Trigonal Ba4MgCdSn2 from first principles

Ba4MgCdSn2 was modelled from Ba4HgCdSn2 (R-3m; itself made from Ba2HgPb by substitution) by replacing Hg by Mg.

How was it computed?
PBE: plane-wave DFT, gave the structure
SevenNet-0: machine-learned potential, relaxed for itself
r2SCAN: meta-GGA DFT, relaxed for itself

Computing times, on virtual CPUs of a shared Intel Xeon (Granite Rapids) server
Method | k-points | One run
PBE | 8×8×8 | 1.9 min on 1 CPU
r2SCAN | 8×8×8 | 3.2 min on 1 CPU
SevenNet-0 | n/a | under 1 s on 1 CPU
One run is the wall time to compute the 8-atom cell from scratch, at fixed geometry with those k-points, plus any analysis of its bands, orbitals and charges, which differs between methods.

The density of states is a broadened average over interpolated bands, and can be 20% or more from the value at the Fermi level itself.

What does the calculation predict?
Formation energy (eV/atom): PBE gives −0.481, SevenNet-0 gives −0.490, r2SCAN gives −0.543
Volume per atom (Å³): PBE gives 38.61, SevenNet-0 gives 39.04, r2SCAN gives 38.49
Bulk modulus (GPa): SevenNet-0 gives 20
Density of states at E_F (states/eV per atom): PBE gives 0.24, r2SCAN gives 0.21

It has no band gap in PBE.

What is known of its stability?
At 0 K, PBE finds no imaginary vibration at the zone centre, though SevenNet-0 finds it unstable, with imaginary vibration in a supercell of 32 atoms (down to 35i cm⁻¹).

Where are the atoms?
The crystal is trigonal (R-3m). Its primitive cell in JSON:
{"lattice_angstrom": [[6.0217, 0.0, 0.0], [-3.0109, -5.215, 0.0], [0.0, 3.4766, -9.8368]], "species": ["Cd", "Sn", "Sn", "Ba", "Ba", "Ba", "Ba", "Mg"], "fractional": [[0.0, 0.0, 0.0], [0.7516, 0.5032, 0.2549], [0.2484, 0.4968, 0.7451], [0.3737, 0.7473, 0.121], [0.6263, 0.2527, 0.879], [0.8764, 0.7528, 0.6292], [0.1236, 0.2472, 0.3708], [0.5, 0.0, 0.5]]}